Ti6InBi (Pm-3)

The starting structure is a calculated one from the Open Quantum Materials Database.

Method
VASP relaxed the cell in r2SCAN, with PBE PAW potentials (Ti_sv, In_d, Bi_d), a 450 eV cutoff, Gaussian smearing of 0.1 eV. A copy was also relaxed with PBEsol (VASP) and the machine-learned potential PET-MAD-S 1.6.

Computing times, on virtual CPUs of a shared AMD EPYC server
Method | k-points | One run
r2SCAN (VASP) | 7×7×7 | 4.1 min on 1 CPU
PBEsol (VASP) | 7×7×7 | 1.7 min on 1 CPU
r2SCAN+rVV10 (VASP) | 7×7×7 | 5 min on 1 CPU
v2-sregTM (VASP) | 7×7×7 | 6.2 min on 1 CPU
PET-MAD-S 1.6 | n/a | under 1 s on 1 CPU
One run is the wall time to compute the 8-atom cell from scratch, at fixed geometry with those k-points, plus any analysis of its bands, orbitals and charges, which differs between methods.

The density of states is a broadened average over interpolated bands, and can be 20% or more from the value at the Fermi level itself.

Structure
The crystal is cubic (Pm-3). Its primitive cell in POSCAR format:
Ti6InBi
1.0
5.2672 0 0
0 5.2672 0
0 0 5.2672
Ti In Bi
6 1 1
Direct
0.2466 0 0.5
0.7534 0 0.5
0.5 0.2466 0
0.5 0.7534 0
0 0.5 0.2466
0 0.5 0.7534
0 0 0
0.5 0.5 0.5

Stability
At 0 K, PBEsol finds no imaginary vibration at the zone centre.

Properties
Property | r2SCAN | PBEsol | PET-MAD-S 1.6
Formation energy (eV/atom) | −0.171 | −0.177 | −0.199
Volume per atom (Å³) | 18.27 | 17.68 | 18.23
Bulk modulus (GPa) | 116 | 118 | 99
Density of states at E_F (states/eV per atom) | 1.59 | 1.62 | n/a
Shear modulus (GPa) | 28 | 32 | 23
Debye temperature from elasticity (K) | 257 | 271 | 232
Highest phonon at Γ (cm⁻¹) | n/a | 308 | 284

It has no band gap in r2SCAN, and the states at the Fermi level are mainly Ti d. The hybrid HSE12s in the program VASP has no result, as it failed a test of convergence. The hybrid HSE06 in the program VASP has no result, as it failed a test of convergence.